Relaxed structures: MnCoSi

Films of MnCoSi with (100) faces were cut to different thicknesses. Each has the bulk's composition, and bare surfaces. The in-plane lattice was held at the bulk's, and all atoms relaxed.

The (100) surface of MnCoSi (Pnma), 5.7 Å film, spin-polarized, relaxed in PBE (Quantum ESPRESSO):
12
Lattice="3.6516 0 0 0 6.8629 0 0 0 18.3953" pbc="T T F"
Mn 0.913 1.204 6.73
Co 0.913 3.742 7.452
Si 2.739 2.525 7.556
Si 0.913 5.946 7.847
Co 2.739 0.369 8.289
Mn 2.739 4.661 8.971
Mn 0.913 2.202 9.425
Co 0.913 6.493 10.106
Si 2.739 0.917 10.548
Si 0.913 4.338 10.839
Co 2.739 3.121 10.944
Mn 2.739 5.659 11.665

The (100) surface of MnCoSi (Pnma), 8.6 Å film, spin-polarized, relaxed in PBE (Quantum ESPRESSO):
18
Lattice="3.6516 0 0 0 6.8629 0 0 0 21.2541" pbc="T T F"
Mn 0.913 1.233 6.694
Co 0.913 3.771 7.475
Si 2.739 2.556 7.555
Si 0.913 5.979 7.834
Co 2.739 0.404 8.276
Mn 2.739 4.702 9.012
Mn 0.913 2.217 9.401
Co 0.913 6.498 10.094
Si 2.739 0.898 10.514
Si 0.913 4.329 10.74
Co 2.739 3.066 11.161
Mn 2.739 5.648 11.853
Mn 0.913 1.27 12.242
Co 0.913 3.835 12.978
Si 2.739 2.548 13.42
Si 0.913 5.987 13.699
Co 2.739 0.339 13.779
Mn 2.739 4.665 14.561

The (100) surface of MnCoSi (Pnma), 11.4 Å film, spin-polarized, relaxed in PBE (Quantum ESPRESSO):
24
Lattice="3.6516 0 0 0 6.8629 0 0 0 24.1129" pbc="T T F"
Mn 0.913 1.231 6.693
Co 0.913 3.76 7.482
Si 2.739 2.548 7.566
Si 0.913 5.972 7.819
Co 2.739 0.393 8.277
Mn 2.739 4.697 9.017
Mn 0.913 2.191 9.405
Co 0.913 6.469 10.083
Si 2.739 0.856 10.526
Si 0.913 4.312 10.733
Co 2.739 3.038 11.15
Mn 2.739 5.619 11.889
Mn 0.913 1.244 12.224
Co 0.913 3.825 12.963
Si 2.739 2.551 13.38
Si 0.913 6.007 13.587
Co 2.739 0.394 14.03
Mn 2.739 4.671 14.708
Mn 0.913 2.165 15.096
Co 0.913 6.47 15.836
Si 2.739 0.891 16.293
Si 0.913 4.315 16.547
Co 2.739 3.103 16.631
Mn 2.739 5.632 17.42
